W2NbC2Si (Amm2)

W2NbC2Si was derived from W2MoC2Si (Amm2; itself made from WC by substitution) by replacing Mo by Nb.

The DFT code relaxed the cell in r2SCAN, with the DFT code's soft PAW datasets, plane waves to 500 eV, Gaussian smearing of 0.1 eV. A copy was also relaxed with PBEsol.

Computing times, on virtual CPUs of a shared AMD EPYC server
Method | k-points | One run
r2SCAN | 14×13×13 | 3.5 min on 1 CPU
PBEsol | 14×13×13 | 1.7 min on 1 CPU
r2SCAN+SOC | 14×13×13 | 3.2 min on 2 CPUs
HSE06 | 11×11×11 | 3.6 min on 8 CPUs
HSEsol+SOC | 11×11×11 | 4.5 min on 16 CPUs
One run is the wall time to compute the 6-atom cell from scratch, at fixed geometry with those k-points, plus any analysis of its bands, orbitals and charges, which differs between methods.

The formation energy's elemental references include diamond-cubic C. The plasma energy is the unscreened one, from the bands' slopes on the Fermi surface, which was sampled on a fine grid of its own, and not on the k-mesh. It is not the plasmon's energy, which is shifted by transitions between bands. Among metals that have been measured, Drude fits to optical data mostly come within 10% of such values for simple and noble metals. They are up to about 40% lower for transition metals and their compounds, and lower still for strongly correlated ones. The mean over directions is a root mean square. Spin-orbit coupling can matter with W: in tests on metals with 5d elements, it lowered the plasma energy by 5% typically and 17% at most. The product ρλ of resistivity and mean free path follows from the Fermi surface alone, which was sampled on a fine grid of its own, and not on the k-mesh. It assumes one mean free path λ for all electrons, and gives neither ρ nor λ by itself. The smaller it is, the less resistivity a thin film's or wire's surfaces add. As a guide to real films it is rough: among metals that have been measured, fits to resistivity against thickness match it for some, and are larger for most, at times tenfold. The mean over directions is a harmonic one. Spin-orbit coupling can matter with W: in tests on W and Pt, it raised ρλ by 10 to 25%.

The crystal is orthorhombic (Amm2). Its primitive cell in fractional coordinates:
a, b, c = 2.846, 2.905, 9.232 Å; α, β, γ = 99.05°, 90°, 90°
C 0.5 0.7653 0.5306
C 0.5 0.1255 0.2509
Si 0.5 0.4302 0.8604
Nb 0 0.0316 0.0631
W 0 0.3082 0.6165
W 0 0.6726 0.3452

Property | r2SCAN | PBEsol
Formation energy (eV/atom) | −0.095 | −0.134
Volume per atom (Å³) | 12.56 | 12.38
Drude plasma energy (mean over directions), in eV | 3.34 | 3.35
Resistivity times mean free path, ρλ (mean over directions), in 10⁻¹⁶ Ω m² | 17.5 | 17.0

It has no band gap in r2SCAN, and the states at the Fermi level are mainly W d and Nb d. It has none in HSE06 or HSEsol+SOC either.

At 0 K, PBEsol finds an imaginary vibration in a supercell of 750 atoms, which may only come from too few k-points.